Computed properties of LaLu2In3 (P4/mmm)

This crystal was built from LaY2In3 (P4/mmm) by replacing Y by Lu.

PBEsol: plane-wave DFT, gave the structure
HSE06: hybrid DFT, relaxed for itself
PET-OMat-S: machine-learned potential, relaxed for itself
r2SCAN: meta-GGA DFT, relaxed for itself

Computing times, on virtual CPUs of a shared AMD EPYC server
Method | k-points | One run
PBEsol | 10×10×3 | 43 s on 1 CPU
r2SCAN | 10×10×3 | 38 s on 1 CPU
HSE06 | 8×8×3 | 62 s on 4 CPUs
PET-OMat-S | n/a | under 1 s on 1 CPU
One run is the wall time to compute the 6-atom cell from scratch, at fixed geometry with those k-points, plus any analysis of its bands, orbitals and charges, which differs between methods.

HSE06 tends to make a metal's bands too wide and its moments too large, so a GGA is often nearer to measurement. The density of states is a broadened average over interpolated bands, and can be 20% or more from the value at the Fermi level itself.

data_LaLu2In3
_symmetry_space_group_name_H-M 'P4/mmm'
_symmetry_Int_Tables_number 123
_cell_length_a 3.684
_cell_length_b 3.684
_cell_length_c 11.367
_cell_angle_alpha 90
_cell_angle_beta 90
_cell_angle_gamma 90
loop_
_atom_site_label
_atom_site_fract_x
_atom_site_fract_y
_atom_site_fract_z
Lu1 0 0 0.3442
In1 0.5 0.5 0.5
In2 0.5 0.5 0.1896
La1 0 0 0

Property | Method and value
Formation energy (eV/atom) | PBEsol gives −0.475, HSE06 gives −0.537, PET-OMat-S gives −0.449, r2SCAN gives −0.554
Volume per atom (Å³) | PBEsol gives 25.71, HSE06 gives 27.02, PET-OMat-S gives 27.06, r2SCAN gives 26.66
Bulk modulus (GPa) | PBEsol gives 63, HSE06 gives 58, r2SCAN gives 61
Density of states at E_F (states/eV per atom) | PBEsol gives 0.59, HSE06 gives 0.47, r2SCAN gives 0.53
Shear modulus (GPa) | PBEsol gives 28, HSE06 gives 29, r2SCAN gives 27
Highest phonon at Γ (cm⁻¹) | PBEsol gives 127, HSE06 gives 124, PET-OMat-S gives 119, r2SCAN gives 124

It has no band gap in PBEsol, and the states at the Fermi level are mainly Lu d and La d. It has none in HSE06 either.

At 0 K, PBEsol finds no imaginary vibration at the zone centre, though PET-OMat-S finds almost no stiffness against one strain.